Relaxed structures from a DFT study of C on Al's site in AlN (P63mc)

They can include metastable forms, forms that only their symmetry keeps from distorting, and reference structures, such as a clean host or a free molecule. Many lattices were held, and may come from another functional.

A supercell with the defect (35 Al, 1 C and 36 N atoms, charge +1), relaxed in r2SCAN:
72
Lattice="9.3154 0 0 4.6577 8.0673 0 0 0 9.952" pbc="T T T"
Al 3.077 1.829 0.021
Al 6.239 1.829 0.021
C 9.316 1.793 0.04
Al 7.746 4.44 0.021
Al 10.885 4.44 0.021
Al 4.658 4.482 0.016
Al 6.165 7.178 0.021
Al 9.316 7.171 0.024
Al 12.466 7.178 0.021
N 9.313 1.791 1.601
N 3.106 1.797 1.9
N 6.205 1.797 1.9
N 4.655 4.48 1.916
N 7.753 4.479 1.9
N 10.872 4.479 1.9
N 6.204 7.163 1.9
N 9.313 7.169 1.917
N 12.422 7.163 1.9
Al 1.556 0.894 2.424
Al 7.759 0.894 2.424
Al 9.315 3.589 2.424
Al 4.657 0.897 2.503
Al 3.108 3.587 2.512
Al 6.207 3.587 2.512
Al 4.658 6.271 2.512
Al 7.762 6.274 2.503
Al 10.868 6.274 2.503
N 1.538 0.908 4.332
N 7.782 0.908 4.332
N 9.318 3.568 4.332
N 4.66 0.903 4.405
N 3.104 3.586 4.409
N 6.216 3.586 4.409
N 4.66 6.28 4.409
N 7.761 6.275 4.405
N 10.874 6.275 4.405
Al 3.092 1.788 4.983
Al 6.223 1.788 4.983
Al 9.316 1.793 4.952
Al 4.658 4.482 4.989
Al 7.774 4.474 4.983
Al 10.857 4.474 4.983
Al 6.208 7.185 4.982
Al 9.316 7.171 4.989
Al 12.423 7.185 4.982
N 9.313 1.791 6.83
N 3.081 1.778 6.906
N 6.23 1.778 6.906
N 4.655 4.48 6.885
N 7.783 4.467 6.906
N 10.843 4.467 6.906
N 6.208 7.194 6.906
N 9.313 7.169 6.887
N 12.418 7.194 6.906
Al 1.504 0.924 7.488
Al 4.658 0.892 7.471
Al 7.811 0.924 7.488
Al 9.315 3.529 7.488
Al 3.105 3.585 7.467
Al 6.21 3.585 7.467
Al 4.658 6.274 7.467
Al 7.767 6.277 7.471
Al 10.864 6.277 7.471
N 4.66 0.904 9.379
N 3.115 3.592 9.364
N 6.206 3.592 9.364
N 4.66 6.268 9.364
N 7.76 6.274 9.379
N 10.875 6.274 9.379
N 1.308 1.041 9.461
N 8.012 1.041 9.461
N 9.318 3.303 9.461

A supercell with the defect (95 Al, 1 C and 96 N atoms, charge +1), relaxed in r2SCAN:
192
Lattice="12.4205 0 0 6.2102 10.7565 0 0 0 14.928" pbc="T T T"
Al 3.062 1.827 0.021
Al 6.21 1.794 0.005
Al 9.358 1.828 0.021
C 12.42 1.793 0.034
Al 10.859 4.427 0.021
Al 13.982 4.427 0.021
Al 4.663 4.485 0.01
Al 7.757 4.485 0.01
Al 6.21 7.164 0.01
Al 9.314 7.17 0.005
Al 12.421 7.164 0.015
Al 15.527 7.17 0.005
Al 7.711 9.88 0.021
Al 10.862 9.864 0.014
Al 13.98 9.864 0.014
Al 17.13 9.88 0.021
N 12.42 1.792 1.603
N 3.102 1.798 1.9
N 6.21 1.791 1.9
N 9.317 1.799 1.9
N 4.658 4.482 1.905
N 7.761 4.482 1.905
N 10.863 4.477 1.9
N 13.977 4.477 1.9
N 6.21 7.169 1.906
N 9.316 7.171 1.901
N 12.42 7.17 1.907
N 15.524 7.171 1.901
N 7.756 9.859 1.9
N 10.867 9.86 1.907
N 13.973 9.86 1.907
N 17.084 9.859 1.9
Al 1.552 0.897 2.429
Al 10.868 0.897 2.429
Al 12.42 3.585 2.43
Al 4.66 0.895 2.495
Al 7.761 0.896 2.495
Al 3.113 3.59 2.502
Al 6.21 3.585 2.499
Al 9.307 3.59 2.502
Al 4.657 6.275 2.5
Al 7.763 6.275 2.5
Al 10.868 6.277 2.495
Al 13.973 6.277 2.495
Al 6.21 8.955 2.502
Al 9.317 8.963 2.495
Al 12.421 8.964 2.501
Al 15.524 8.963 2.495
N 1.531 0.909 4.334
N 10.89 0.909 4.334
N 12.421 3.561 4.334
N 4.655 0.898 4.39
N 7.766 0.898 4.39
N 3.107 3.587 4.39
N 6.211 3.585 4.397
N 9.314 3.587 4.39
N 4.658 6.275 4.397
N 7.764 6.275 4.397
N 10.869 6.272 4.39
N 13.973 6.272 4.39
N 6.211 8.962 4.39
N 9.314 8.967 4.39
N 12.421 8.964 4.398
N 15.528 8.967 4.39
Al 3.098 1.793 4.967
Al 6.21 1.792 4.987
Al 9.322 1.793 4.967
Al 12.42 1.793 4.982
Al 4.658 4.482 4.99
Al 7.762 4.482 4.99
Al 10.871 4.476 4.967
Al 13.969 4.476 4.967
Al 6.21 7.17 4.99
Al 9.316 7.171 4.987
Al 12.42 7.17 4.987
Al 15.525 7.171 4.987
Al 7.759 9.866 4.967
Al 10.867 9.861 4.987
Al 13.974 9.861 4.987
Al 17.082 9.866 4.967
N 3.099 1.79 6.87
N 6.21 1.79 6.887
N 9.32 1.79 6.87
N 12.42 1.792 6.875
N 4.655 4.48 6.889
N 7.765 4.48 6.889
N 10.872 4.478 6.87
N 13.968 4.478 6.869
N 6.21 7.173 6.889
N 9.316 7.171 6.887
N 12.42 7.169 6.887
N 15.524 7.171 6.887
N 7.762 9.865 6.87
N 10.866 9.861 6.887
N 13.974 9.861 6.887
N 17.078 9.865 6.87
Al 1.555 0.895 7.469
Al 4.654 0.898 7.474
Al 7.766 0.898 7.474
Al 10.866 0.895 7.469
Al 3.1 3.582 7.471
Al 6.21 3.584 7.476
Al 9.321 3.582 7.471
Al 12.42 3.588 7.469
Al 4.656 6.275 7.476
Al 7.764 6.275 7.476
Al 10.868 6.271 7.474
Al 13.973 6.271 7.474
Al 6.21 8.97 7.471
Al 9.312 8.966 7.474
Al 12.421 8.964 7.474
Al 15.529 8.966 7.474
N 1.555 0.896 9.366
N 4.653 0.9 9.38
N 7.768 0.9 9.38
N 10.867 0.896 9.366
N 3.099 3.582 9.381
N 6.211 3.584 9.377
N 9.323 3.582 9.381
N 12.421 3.588 9.366
N 4.657 6.276 9.377
N 7.765 6.276 9.377
N 10.868 6.269 9.38
N 13.974 6.269 9.38
N 6.211 8.972 9.381
N 9.31 8.967 9.38
N 12.421 8.964 9.375
N 15.532 8.967 9.38
Al 12.42 1.793 9.928
Al 3.098 1.789 9.972
Al 6.21 1.792 9.965
Al 9.323 1.789 9.972
Al 4.656 4.481 9.958
Al 7.764 4.481 9.958
Al 10.874 4.477 9.972
Al 13.966 4.477 9.972
Al 6.21 7.172 9.958
Al 9.316 7.171 9.965
Al 12.42 7.17 9.962
Al 15.525 7.171 9.965
Al 7.762 9.868 9.972
Al 10.867 9.86 9.962
Al 13.974 9.86 9.962
Al 17.079 9.868 9.972
N 12.42 1.792 11.812
N 3.081 1.784 11.891
N 6.21 1.787 11.872
N 9.339 1.784 11.891
N 4.654 4.48 11.86
N 7.765 4.48 11.86
N 10.886 4.465 11.891
N 13.954 4.465 11.891
N 6.21 7.174 11.859
N 9.319 7.173 11.872
N 12.42 7.169 11.864
N 15.521 7.173 11.872
N 7.757 9.884 11.891
N 10.866 9.86 11.864
N 13.974 9.86 11.864
N 17.083 9.884 11.891
Al 6.21 3.586 12.447
Al 4.658 6.274 12.447
Al 7.763 6.274 12.447
Al 12.421 8.964 12.447
Al 1.502 0.925 12.461
Al 4.649 0.894 12.451
Al 7.771 0.894 12.451
Al 10.918 0.925 12.461
Al 12.42 3.527 12.461
Al 3.108 3.587 12.45
Al 9.313 3.587 12.45
Al 10.874 6.268 12.451
Al 13.967 6.269 12.451
Al 6.21 8.961 12.45
Al 9.313 8.972 12.451
Al 15.528 8.972 12.451
N 3.111 3.589 14.344
N 6.211 3.585 14.345
N 9.31 3.59 14.344
N 4.657 6.276 14.345
N 7.764 6.276 14.345
N 6.211 8.957 14.344
N 4.614 0.903 14.353
N 7.808 0.903 14.353
N 1.298 1.044 14.437
N 11.123 1.044 14.438
N 12.421 3.291 14.437
N 10.885 6.234 14.353
N 13.957 6.234 14.353
N 9.288 8.999 14.354
N 12.421 8.964 14.35
N 15.554 8.999 14.353

A supercell with the defect (35 Al, 1 C and 36 N atoms, charge +1), relaxed in HSE06 with r2SCAN's correction to the forces for the k-mesh:
72
Lattice="9.3133 0 0 4.6567 8.0656 0 0 0 9.9491" pbc="T T T"
Al 3.074 1.829 0.021
Al 6.24 1.829 0.021
C 9.314 1.793 0.036
Al 7.745 4.436 0.021
Al 10.882 4.436 0.021
Al 4.657 4.481 0.016
Al 6.162 7.178 0.021
Al 9.314 7.17 0.024
Al 12.465 7.178 0.021
N 9.311 1.79 1.588
N 3.105 1.796 1.899
N 6.204 1.796 1.899
N 4.654 4.479 1.916
N 7.752 4.478 1.899
N 10.87 4.478 1.899
N 6.202 7.162 1.899
N 9.311 7.167 1.917
N 12.419 7.162 1.899
Al 1.553 0.895 2.419
Al 7.76 0.895 2.419
Al 9.313 3.586 2.42
Al 4.656 0.897 2.502
Al 3.107 3.586 2.512
Al 6.206 3.586 2.512
Al 4.657 6.269 2.512
Al 7.76 6.273 2.502
Al 10.866 6.273 2.502
N 1.538 0.908 4.328
N 7.781 0.908 4.328
N 9.316 3.567 4.328
N 4.659 0.903 4.404
N 3.103 3.585 4.408
N 6.215 3.585 4.408
N 4.659 6.279 4.408
N 7.76 6.273 4.404
N 10.872 6.273 4.404
Al 9.313 1.793 4.949
Al 3.091 1.787 4.981
Al 6.223 1.787 4.981
Al 4.657 4.481 4.988
Al 7.773 4.472 4.981
Al 10.854 4.472 4.981
Al 6.207 7.184 4.981
Al 9.314 7.17 4.987
Al 12.42 7.184 4.981
N 9.311 1.79 6.826
N 3.079 1.777 6.906
N 6.229 1.777 6.906
N 4.654 4.479 6.883
N 7.782 4.466 6.906
N 10.84 4.466 6.906
N 6.207 7.194 6.906
N 9.311 7.167 6.886
N 12.415 7.194 6.906
Al 1.501 0.925 7.489
Al 4.656 0.891 7.469
Al 7.811 0.925 7.489
Al 9.313 3.526 7.489
Al 3.104 3.584 7.465
Al 6.209 3.584 7.465
Al 4.657 6.273 7.465
Al 7.765 6.275 7.469
Al 10.861 6.275 7.469
N 4.659 0.904 9.378
N 3.114 3.591 9.361
N 6.204 3.591 9.361
N 4.659 6.267 9.361
N 7.759 6.272 9.378
N 10.873 6.273 9.378
N 1.295 1.049 9.463
N 8.023 1.048 9.463
N 9.316 3.287 9.463

A supercell with the defect (35 Al, 1 C and 36 N atoms, charge +1), relaxed in PBEsol with r2SCAN's correction to the forces for the k-mesh:
72
Lattice="9.3391 0 0 4.6695 8.0879 0 0 0 9.9644" pbc="T T T"
Al 3.081 1.833 0.019
Al 6.258 1.832 0.019
C 9.34 1.798 0.038
Al 7.769 4.449 0.019
Al 10.91 4.448 0.019
Al 4.67 4.494 0.015
Al 6.181 7.2 0.019
Al 9.34 7.19 0.024
Al 12.498 7.2 0.018
N 9.336 1.795 1.588
N 3.113 1.801 1.903
N 6.22 1.801 1.903
N 4.667 4.491 1.92
N 7.773 4.49 1.903
N 10.899 4.49 1.903
N 6.219 7.181 1.903
N 9.336 7.187 1.922
N 12.453 7.181 1.903
Al 1.555 0.899 2.422
Al 7.783 0.899 2.422
Al 9.339 3.593 2.423
Al 4.669 0.899 2.505
Al 3.115 3.596 2.515
Al 6.223 3.596 2.515
Al 4.669 6.287 2.515
Al 7.782 6.29 2.505
Al 10.896 6.29 2.505
N 1.542 0.911 4.335
N 7.803 0.911 4.335
N 9.342 3.577 4.335
N 4.672 0.906 4.413
N 3.112 3.595 4.417
N 6.233 3.595 4.417
N 4.672 6.297 4.416
N 7.781 6.29 4.413
N 10.903 6.29 4.413
Al 3.099 1.791 4.988
Al 6.241 1.791 4.988
Al 9.339 1.797 4.958
Al 4.67 4.494 4.994
Al 7.796 4.484 4.988
Al 10.883 4.484 4.988
Al 6.225 7.205 4.988
Al 9.339 7.19 4.993
Al 12.454 7.205 4.988
N 9.336 1.795 6.838
N 3.087 1.78 6.918
N 6.246 1.781 6.918
N 4.667 4.491 6.893
N 7.804 4.478 6.918
N 10.869 4.478 6.918
N 6.224 7.214 6.918
N 9.336 7.187 6.896
N 12.448 7.214 6.918
Al 1.506 0.928 7.503
Al 4.669 0.893 7.479
Al 7.832 0.927 7.503
Al 9.339 3.536 7.503
Al 3.113 3.594 7.475
Al 6.226 3.594 7.475
Al 4.669 6.29 7.474
Al 7.787 6.293 7.479
Al 10.891 6.293 7.479
N 4.672 0.907 9.392
N 3.123 3.602 9.375
N 6.222 3.601 9.375
N 4.673 6.285 9.375
N 7.78 6.29 9.392
N 10.904 6.29 9.392
N 1.297 1.054 9.479
N 8.047 1.052 9.479
N 9.343 3.292 9.48
